Relaxed structures: Sc5AlN6

Films of Sc5AlN6 with (100) faces were cut to different thicknesses. Each has the bulk's composition, and bare surfaces. The in-plane lattice was held at the bulk's, and all atoms relaxed.

The (100) surface of Sc5AlN6 (C2/m), 6.6 Å film, relaxed in PBEsol:
12
Lattice="3.1189 0 0 0 6.2258 0 0 0 17.3859" pbc="T T F"
N 1.559 1.556 6.54
Sc 0 3.132 6.565
N 1.559 4.669 6.603
Sc 0 6.207 6.565
Sc 1.559 1.556 8.693
N 0 3.182 8.693
Al 1.559 4.669 8.693
N 0 6.157 8.693
N 1.559 1.556 10.846
Sc 0 3.132 10.821
N 1.559 4.669 10.783
Sc 0 6.206 10.821

The (100) surface of Sc5AlN6 (C2/m), 13.2 Å film, relaxed in PBEsol:
24
Lattice="3.1189 0 0 0 6.2258 0 0 0 24.0104" pbc="T T F"
N 1.559 1.554 6.551
Sc 0 3.132 6.566
N 1.559 4.668 6.601
Sc 0 6.207 6.567
Sc 1.559 1.555 8.7
N 0 3.189 8.692
Al 1.559 4.669 8.688
N 0 6.151 8.695
N 1.559 4.669 10.846
N 1.559 1.55 10.892
Sc 0 3.131 10.88
Sc 0 6.211 10.884
Sc 1.559 1.538 13.131
N 0 3.119 13.119
Sc 1.559 4.684 13.126
N 0 0 13.164
Al 0 0 15.323
N 1.559 1.48 15.319
Sc 0 3.114 15.311
N 1.559 4.744 15.315
N 0 0.001 17.41
Sc 1.559 1.537 17.445
Sc 1.559 4.688 17.444
N 0 3.115 17.46

The (100) surface of Sc5AlN6 (C2/m), 19.9 Å film, relaxed in PBEsol:
36
Lattice="3.1189 0 0 0 6.2258 0 0 0 30.6349" pbc="T T F"
N 1.559 1.556 6.552
Sc 0 3.131 6.568
N 1.559 4.669 6.603
Sc 0 6.207 6.569
Sc 1.559 1.556 8.703
N 0 3.188 8.693
Al 1.559 4.67 8.692
N 0 6.151 8.696
N 1.559 4.671 10.846
N 1.559 1.553 10.893
Sc 0 3.13 10.883
Sc 0 6.21 10.887
Sc 1.559 1.539 13.134
N 0 3.116 13.125
Sc 1.559 4.684 13.13
N 0 6.224 13.163
Al 0 0 15.317
N 1.559 1.477 15.321
Sc 0 3.113 15.317
N 1.559 4.749 15.314
N 0 0.002 17.472
Sc 1.559 1.541 17.505
N 0 3.109 17.51
Sc 1.559 4.686 17.501
Sc 0 0.016 19.748
N 1.559 4.672 19.742
N 1.559 1.554 19.789
Sc 0 3.095 19.752
N 0 0.075 21.938
Al 1.559 1.556 21.943
N 0 3.037 21.942
Sc 1.559 4.669 21.932
N 1.559 1.556 24.032
Sc 0 0.018 24.066
Sc 0 3.094 24.067
N 1.559 4.669 24.083
